Monoclinic In2Ga2PSbAs2 from first principles

In2Ga2PSbAs2 was derived from In2Ga2PAs3 (C2; itself made from InAs by substitution) by replacing 33.3% of the As by Sb in an ordered pattern.

Method
Structure relaxed by PBE in the program VASP. Also run on that structure: r2SCAN (VASP). Relaxed separately: the machine-learned potential PET-MAD-S 1.6+D3(BJ).

Computing times, on virtual CPUs of a shared server
Method | k-points | One run
PBE (VASP) | 5×5×5 | 4.2 min on 1 CPU
r2SCAN (VASP) | 5×5×5 | 4.5 min on 4 CPUs
HSE06 (VASP) | 3×3×3 | 4.7 min on 12 CPUs
PET-MAD-S 1.6+D3(BJ) | n/a | under 1 s on 1 CPU
One run is the wall time to compute the 8-atom cell from scratch, at fixed geometry with those k-points, plus any analysis of its bands, orbitals and charges, which differs between methods.

The formation energy's elemental references include orthorhombic P.

Structure
data_In2Ga2PSbAs2
_symmetry_space_group_name_H-M 'C2'
_symmetry_Int_Tables_number 5
_cell_length_a 13.322
_cell_length_b 6.041
_cell_length_c 6.04
_cell_angle_alpha 90
_cell_angle_beta 116.42
_cell_angle_gamma 90
loop_
_atom_site_label
_atom_site_fract_x
_atom_site_fract_y
_atom_site_fract_z
P1 0 0.5235 0.5
Ga1 0.3732 0.2334 0.604
Sb1 0 0.9745 0
As1 0.2501 0.4992 0.2745
In1 0.1267 0.2684 0.8612

In has 2 As at 2.68 to 2.69, 1 P at 2.59 and 1 Sb at 2.82 Å; Ga has 2 As at 2.51 to 2.52, 1 P at 2.41 and 1 Sb at 2.66 Å.

Properties
Property | PBE | PET-MAD-S 1.6+D3(BJ) | r2SCAN
Band gap (eV) | 0.00 | n/a | 0.23
Formation energy (eV/atom) | −0.240 | −0.337 | n/a
Volume per atom (Å³) | 27.21 | 25.78 | n/a
Bulk modulus (GPa) | n/a | 59 | n/a

It has no band gap in PBE. The tight-binding model GFN1-xTB has no result, as it failed a test of convergence.

Stability
At 0 K, PET-MAD-S 1.6+D3(BJ) finds no imaginary vibration in a supercell of 64 atoms. Its PBE energy of mixing from In2Ga2PAs3 and In2Ga2PSb3 in the C2 structure is +7 meV/atom.